Relaxed structures: Zr2PtSi2

Films of Zr2PtSi2 with (100) faces were cut to different thicknesses. Each has the bulk's composition, and bare surfaces. Indices refer to the conventional cell of the ordered crystal (P4/mbm). The in-plane lattice was held at the bulk's, and all atoms relaxed.

The (100) surface of Zr2PtSi2 (P4/mbm), 6.3 Å film, relaxed in r2SCAN:
10
Lattice="6.3822 0 0 0 4.1269 0 0 0 18.3383" pbc="T T F"
Si 0.86 2.063 6.542
Zr 5.004 0 6.657
Pt 3.253 2.063 7.722
Si 5.616 2.063 8.355
Zr 1.223 0 8.482
Zr 4.414 0 9.857
Si 2.424 2.063 9.983
Pt 0.062 2.063 10.616
Zr 1.813 0 11.682
Si 4.051 2.063 11.797

The (100) surface of Zr2PtSi2 (P4/mbm), 6.3 Å film, relaxed in PBEsol:
10
Lattice="6.3539 0 0 0 4.0887 0 0 0 18.3383" pbc="T T F"
Si 0.87 2.044 6.56
Zr 4.996 0 6.671
Pt 3.226 2.044 7.716
Si 5.587 2.044 8.361
Zr 1.204 0 8.498
Zr 4.381 0 9.84
Si 2.41 2.044 9.977
Pt 0.049 2.044 10.622
Zr 1.819 0 11.668
Si 4.047 2.044 11.778

The (100) surface of Zr2PtSi2 (P4/mbm), 6.3 Å film, relaxed in r2SCAN+SOC:
10
Lattice="6.3776 0 0 0 4.1283 0 0 0 18.3383" pbc="T T F"
Si 0.861 2.064 6.542
Zr 4.99 0 6.66
Pt 3.254 2.064 7.723
Si 5.615 2.064 8.356
Zr 1.224 0 8.481
Zr 4.413 0 9.858
Si 2.426 2.064 9.982
Pt 0.066 2.064 10.615
Zr 1.801 0 11.678
Si 4.05 2.064 11.797

The (100) surface of Zr2PtSi2 (P4/mbm), 9.5 Å film, relaxed in r2SCAN:
15
Lattice="6.3822 0 0 0 4.1269 0 0 0 21.5131" pbc="T T F"
Zr 4.989 0 6.636
Si 0.844 2.063 6.56
Pt 3.214 2.063 7.693
Si 5.598 2.063 8.369
Zr 1.121 0 8.514
Zr 4.318 0 9.702
Si 2.337 2.063 9.933
Pt 0 2.063 10.757
Si 4.045 2.063 11.58
Zr 2.064 0 11.811
Zr 5.261 0 12.999
Si 0.785 2.063 13.145
Pt 3.168 2.063 13.82
Zr 1.393 0 14.877
Si 5.538 2.063 14.953

The (100) surface of Zr2PtSi2 (P4/mbm), 9.5 Å film, relaxed in PBEsol:
15
Lattice="6.3539 0 0 0 4.0887 0 0 0 21.5131" pbc="T T F"
Si 0.849 2.044 6.583
Zr 4.974 0 6.66
Pt 3.189 2.044 7.698
Si 5.569 2.044 8.385
Zr 1.105 0 8.54
Zr 4.293 0 9.704
Si 2.322 2.044 9.936
Pt 0 2.044 10.757
Si 4.032 2.044 11.577
Zr 2.061 0 11.809
Zr 5.249 0 12.974
Si 0.785 2.044 13.128
Pt 3.165 2.044 13.815
Zr 1.38 0 14.853
Si 5.505 2.044 14.93

The (100) surface of Zr2PtSi2 (P4/mbm), 9.5 Å film, relaxed in r2SCAN+SOC:
15
Lattice="6.3776 0 0 0 4.1283 0 0 0 21.5131" pbc="T T F"
Zr 4.981 0 6.639
Si 0.845 2.064 6.56
Pt 3.215 2.064 7.697
Si 5.595 2.064 8.37
Zr 1.124 0 8.513
Zr 4.317 0 9.704
Si 2.335 2.064 9.932
Pt 0 2.064 10.757
Si 4.042 2.064 11.581
Zr 2.061 0 11.809
Zr 5.254 0 13.001
Si 0.782 2.064 13.143
Pt 3.163 2.064 13.817
Zr 1.396 0 14.874
Si 5.533 2.064 14.953

The (100) surface of Zr2PtSi2 (P4/mbm), 12.7 Å film, relaxed in r2SCAN:
20
Lattice="6.3822 0 0 0 4.1269 0 0 0 24.6879" pbc="T T F"
Si 0.864 2.063 6.547
Zr 5.015 0 6.611
Pt 3.225 2.063 7.686
Si 5.603 2.063 8.343
Zr 1.133 0 8.516
Zr 4.345 0 9.686
Si 2.36 2.063 9.939
Pt 0.009 2.063 10.701
Si 4.045 2.063 11.601
Zr 2.121 0 11.829
Zr 5.312 0 12.859
Si 0.854 2.063 13.087
Pt 3.2 2.063 13.987
Si 5.551 2.063 14.749
Zr 1.153 0 15.002
Zr 4.324 0 16.172
Si 2.412 2.063 16.345
Pt 0.034 2.063 17.001
Zr 1.824 0 18.077
Si 4.055 2.063 18.141

The (100) surface of Zr2PtSi2 (P4/mbm), 12.7 Å film, relaxed in PBEsol:
20
Lattice="6.3539 0 0 0 4.0887 0 0 0 24.6879" pbc="T T F"
Zr 5 0 6.645
Si 0.872 2.044 6.579
Pt 3.203 2.044 7.701
Si 5.577 2.044 8.37
Zr 1.118 0 8.547
Zr 4.32 0 9.696
Si 2.343 2.044 9.948
Pt 0.01 2.044 10.721
Si 4.032 2.044 11.606
Zr 2.117 0 11.83
Zr 5.294 0 12.858
Si 0.855 2.044 13.082
Pt 3.187 2.044 13.967
Si 5.52 2.044 14.74
Zr 1.143 0 14.992
Zr 4.295 0 16.141
Si 2.401 2.044 16.318
Pt 0.026 2.044 16.987
Zr 1.824 0 18.043
Si 4.049 2.044 18.108

The (100) surface of Zr2PtSi2 (P4/mbm), 12.7 Å film, relaxed in r2SCAN+SOC:
20
Lattice="6.3776 0 0 0 4.1283 0 0 0 24.6879" pbc="T T F"
Si 0.864 2.064 6.55
Zr 5.004 0 6.617
Pt 3.225 2.064 7.691
Si 5.601 2.064 8.347
Zr 1.135 0 8.517
Zr 4.341 0 9.69
Si 2.357 2.064 9.94
Pt 0.009 2.064 10.704
Si 4.043 2.064 11.603
Zr 2.119 0 11.829
Zr 5.308 0 12.859
Si 0.854 2.064 13.085
Pt 3.198 2.064 13.984
Si 5.546 2.064 14.748
Zr 1.153 0 14.998
Zr 4.324 0 16.171
Si 2.412 2.064 16.341
Pt 0.036 2.064 16.997
Zr 1.815 0 18.071
Si 4.053 2.064 18.138
